Crystal record: Sr2FeP2O8 (C2/m)

The starting structure is that of Sr2CuP2O8 (C2/m), with Cu replaced by Fe.

VASP relaxed the atoms and the lattice in PBE+U, with PBE PAW potentials (O, P, Fe_pv, Sr_sv), a 520 eV cutoff, Gaussian smearing of 0.05 eV, U = 5.3 eV on Fe d and 4×3×3 k-points along the computed cell's own vectors. r2SCAN was run once at that geometry, with no U, from the same starting spins. The spins are collinear and spin–orbit coupling is left out, so no moment has an orbital part. An atom's moment is the part within a sphere round it, so the atoms' moments needn't add up to the cell's. In a test, such moments on V to Ni lay typically 0.2 to 0.4 μB from measured ordered moments. In a test, a search of spin orders like the one below ended with antiparallel spins for three in four known antiferromagnets, and with parallel ones for seven in eight ferromagnets.

Computing times, on virtual CPUs of a shared server
Method | k-points | Work | Runs | Total CPU time
PBE+U (VASP) | 4×3×3 | 1 cell of 26 atoms, relaxed | 7 | 12 h
r2SCAN (VASP) | 4×3×3 | 1 cell of 26 atoms, fixed geometry | 1 | 2 h
A total includes any relaxation, mostly from another method's geometry, and further runs for band edges, spin states, other properties or references, whose cells and meshes can differ.

The PBE+U formation energy is against the pure elements, each relaxed by the same method but with no U on Fe. It includes the fitted corrections of Wang et al. (2021) that the Materials Project uses: −0.687 eV for each O and −2.256 eV for each Fe. In a test on known compounds, such values lay typically 0.05 eV per atom from measured enthalpies, and over 0.18 in one case of ten. It doesn't show whether the crystal is stable against other compounds.

The crystal is monoclinic (C2/m). Its 26-atom cell in extended XYZ format, in Å:
26
Lattice="-5.8491 2.6137 -0.0293 -3.9906 -2.6137 -6.4153 -1.8585 -5.2273 6.386" pbc="T T T"
O -3.472 -1.356 -2.791
O -6.368 -1.356 -3.653
O -8.227 -3.871 2.733
O -5.33 -3.871 3.595
O -9.284 -2.614 0.812
O -4.944 -2.614 -1.105
O -6.754 -2.614 1.046
O -2.414 -2.614 -0.87
O -5.33 -1.356 3.595
O -2.377 -3.97 2.762
O -6.368 -3.871 -3.653
O -9.321 -1.258 -2.821
O -3.435 0 0.841
O -6.803 -2.614 5.281
O -4.895 -2.614 -5.34
O -8.263 -5.227 -0.899
P -8.092 -2.614 1.798
P -3.606 -2.614 -1.856
P -6.233 -2.614 -4.588
P -5.465 -2.614 4.53
Fe -4.92 0 -3.222
Fe -0.929 -2.614 3.193
Sr -8.244 0 -5.062
Sr -3.455 -5.227 5.003
Sr -4.253 -2.614 1.353
Sr -7.445 -2.614 -1.412

Spin moments in μB, in the same order of atoms:
PBE+U: 0.03 0.03 0.03 0.03 0.00 0.00 0.00 0.00 −0.03 −0.03 −0.03 −0.03 0.00 0.00 0.00 0.00 0.00 0.00 0.00 0.00 3.75 −3.75 0.00 0.00 0.00 0.00
r2SCAN: 0.05 0.05 0.05 0.05 0.00 0.00 0.00 0.00 −0.05 −0.05 −0.05 −0.05 0.00 0.00 0.00 0.00 0.00 0.00 0.00 0.00 3.68 −3.68 0.00 0.00 0.00 0.00

Net spin moment of the 26-atom cell: PBE+U gives 0.00 μB, r2SCAN gives 0.00 μB
Formation energy: PBE+U gives −2.999 eV/atom
Volume: PBE+U gives 15.04 Å³ per atom

In PBE+U the state given has antiparallel spins that cancel, and a gap at the computed k-points. Its spins started with sizes of 5 μB on Fe. The cell was doubled to hold this order. The crystal was first relaxed from a start with parallel spins, and two other patterns of signs were then tried at that geometry. The lower lay 4 meV per atom of Fe below the first state, so it was relaxed in its turn and is the one given. The first had parallel spins, with a net moment of 8.00 μB for this cell. So small a difference leaves the true order open. The relaxation kept the symmetry of the atoms and their starting spins. Any distortions of under 0.02 Å were then averaged out.